Relaxed structures: NbV

Films of NbV with (010) faces were cut to different thicknesses. Each has the bulk's composition, and bare surfaces. Indices refer to the conventional cell of the ordered crystal (Cmmm). On the cubic axes of the simpler crystal in which V and Nb aren't told apart, (010) is of the type {110}. The in-plane lattice was held at the bulk's, and all atoms relaxed.

The (010) surface of NbV (Cmmm), 4.6 Å film, relaxed in PBE (Quantum ESPRESSO):
4
Lattice="3.2108 0 0 0 4.2654 0 0 0 15.3194" pbc="T T F"
Nb 0 2.133 6.503
V 1.605 0 6.718
V 0 0 8.601
Nb 1.605 2.133 8.816

The (010) surface of NbV (Cmmm), 9.3 Å film, relaxed in PBE (Quantum ESPRESSO):
8
Lattice="3.2108 0 0 0 4.2654 0 0 0 19.9581" pbc="T T F"
Nb 0 2.133 6.51
V 1.605 0 6.748
V 0 0 8.828
Nb 1.605 2.133 8.818
V 1.605 0 11.13
Nb 0 2.133 11.14
V 0 0 13.21
Nb 1.605 2.133 13.448

The (010) surface of NbV (Cmmm), 13.9 Å film, relaxed in PBE (Quantum ESPRESSO):
12
Lattice="3.2108 0 0 0 4.2654 0 0 0 24.5969" pbc="T T F"
Nb 0 2.133 6.488
V 1.605 0 6.736
V 0 0 8.797
Nb 1.605 2.133 8.817
V 1.605 0 11.091
Nb 0 2.133 11.141
V 0 0 13.506
Nb 1.605 2.133 13.456
V 1.605 0 15.8
Nb 0 2.133 15.779
V 0 0 17.861
Nb 1.605 2.133 18.109

The (010) surface of NbV (Cmmm), 18.6 Å film, relaxed in PBE (Quantum ESPRESSO):
16
Lattice="3.2108 0 0 0 4.2654 0 0 0 29.2357" pbc="T T F"
Nb 0 2.133 6.483
V 1.605 0 6.729
V 0 0 8.803
Nb 1.605 2.133 8.811
V 1.605 0 11.083
Nb 0 2.133 11.14
V 0 0 13.437
Nb 1.605 2.133 13.458
V 1.605 0 15.799
Nb 0 2.133 15.777
Nb 1.605 2.133 18.096
V 0 0 18.153
V 1.605 0 20.433
Nb 0 2.133 20.424
V 0 0 22.506
Nb 1.605 2.133 22.753
